Cubic UIrSb from first principles

This crystal was built from URhSb (F-43m) by replacing Rh by Ir.

How was it computed?
We optimised the atoms and lattice with plane-wave PBEsol in our DFT code, keeping the symmetry. For comparison we relaxed it with the hybrid HSE06 (our DFT code).

Computing times, on virtual CPUs of a shared Intel Xeon server
Method | k-points | One run
PBEsol (our DFT code) | 10×10×10 | 1.8 min on 1 CPU
r2SCAN+SOC (VASP) | 10×10×10 | not given
r2SCAN (VASP) | 10×10×10 | not given
HSE06 (our DFT code) | 8×8×8 | 96 s on 12 CPUs
One run is the wall time to compute the 3-atom cell from scratch, at fixed geometry with those k-points, plus any analysis of its bands, orbitals and charges, which differs between methods.

In compounds of U, Np and Pu the orbital moment opposes the spin and is usually the larger, so a spin moment doesn't compare with a measured moment. Several 5f metals to which DFT gives moments, such as δ-Pu and UAl2, really have no magnetic order. Spin-orbit coupling is strong in a 5f shell, and a method leaves it out unless its name or settings say otherwise. PBEsol: Without a Hubbard U, the 5f levels lie too near the Fermi level, and PBEsol's volumes for magnetic 5f compounds are typically 4 to 5% below the measured ones. HSE06: A partly filled 5f shell can settle in one of several states, which need not be the lowest, nor the same in every cell. HSE06 tends to make a metal's bands too wide and its moments too large, so a GGA is often nearer to measurement. Bulk UIrSb was computed with parallel spins. At its relaxed geometry under PBEsol, the lower of two antiparallel starts ends about 15 meV per magnetic atom higher, and no other order was tried.

Where are the atoms?
Cubic, F-43m (No. 216), with a = 6.500 Å
Ir 4d (1/4, 1/4, 3/4)
Sb 4a (0, 0, 0)
U 4b (0, 0, 1/2)

What is known of its stability?
At 0 K, PBEsol finds no imaginary vibration at the zone centre.

What does the calculation predict?
Property | Method and value
Formation energy (eV/atom) | PBEsol gives −0.310, HSE06 gives −0.790
Spin moment per atom (μB) | PBEsol gives 0.67, HSE06 gives 0.67
Volume per atom (Å³) | PBEsol gives 22.89, HSE06 gives 23.43
Bulk modulus (GPa) | PBEsol gives 145

It has no band gap in PBEsol, and the states at the Fermi level are mainly U f. It has none in HSE06 either. All-electron PBEsol in the program Elk has no result, as it failed a test of convergence. The hybrid HSE06 in the program VASP has no result, as it failed a test of convergence.